Tetragonal Ru2Ni2Cu from first principles

The starting structure is that of Ni (Fm-3m), with 2/5 of the Ni replaced by Ru and 1/5 of the Ni replaced by Cu in one ordered arrangement.

Our DFT code relaxed the cell in r2SCAN, with our DFT code's soft PAW datasets, plane waves to 500 eV, Gaussian smearing of 0.1 eV. That geometry also served for the hybrid HSE06 (our DFT code). A copy was also relaxed with PBEsol (our DFT code) and the machine-learned potential PET-OMat-S.

Computing times, on virtual CPUs of a shared AMD EPYC server
Method | k-points | One run
r2SCAN (our DFT code) | 14×14×14 | 89 s on 1 CPU
r2SCAN (VASP) | 14×14×14 | not given
PBEsol (our DFT code) | 14×14×14 | 56 s on 1 CPU
r2SCAN (our DFT code, second run) | 14×14×14 | 52 s on 1 CPU
HSE06 (our DFT code) | 13×13×13 | 34 s on 16 CPUs
PET-OMat-S | n/a | under 1 s on 1 CPU
One run is the wall time to compute the 5-atom cell from scratch, at fixed geometry with those k-points, plus any analysis of its bands, orbitals and charges, which differs between methods.

The properties listed below are for a state with no moment on Ni. HSE06 tends to make a metal's bands too wide and its moments too large, so a GGA is often nearer to measurement. The density of states is a broadened average over interpolated bands, and can be 20% or more from the value at the Fermi level itself.

The crystal is tetragonal (I4/mmm). Its primitive cell in extended XYZ format, in Å:
5
Lattice="-2.6118 0 0 0 2.6118 0 1.3059 -1.3059 -8.7489" pbc="T T T"
Ni 0 0 -1.663
Ni -1.306 1.306 -7.086
Cu -1.306 1.306 0
Ru -1.306 1.306 -3.433
Ru 0 0 -5.316

Property | r2SCAN | HSE06 | PBEsol | PET-OMat-S
Formation energy (eV/atom) | 0.106 | n/a | 0.076 | 0.088
Volume per atom (Å³) | 11.94 | n/a | 11.82 | 12.26
Bulk modulus (GPa) | n/a | n/a | 250 | 214
Density of states at E_F (states/eV per atom) | 0.87 | 0.66 | 0.89 | n/a
Shear modulus (GPa) | n/a | n/a | 133 | 110
Debye temperature from elasticity (K) | n/a | n/a | 511 | 468
Highest phonon at Γ (cm⁻¹) | n/a | n/a | 283 | 266

It has no band gap in r2SCAN, and the states at the Fermi level are mainly Ru d and Ni d. It has none in HSE06 either.

At 0 K, PBEsol finds no imaginary vibration at the zone centre. In r2SCAN it is unstable against its elements.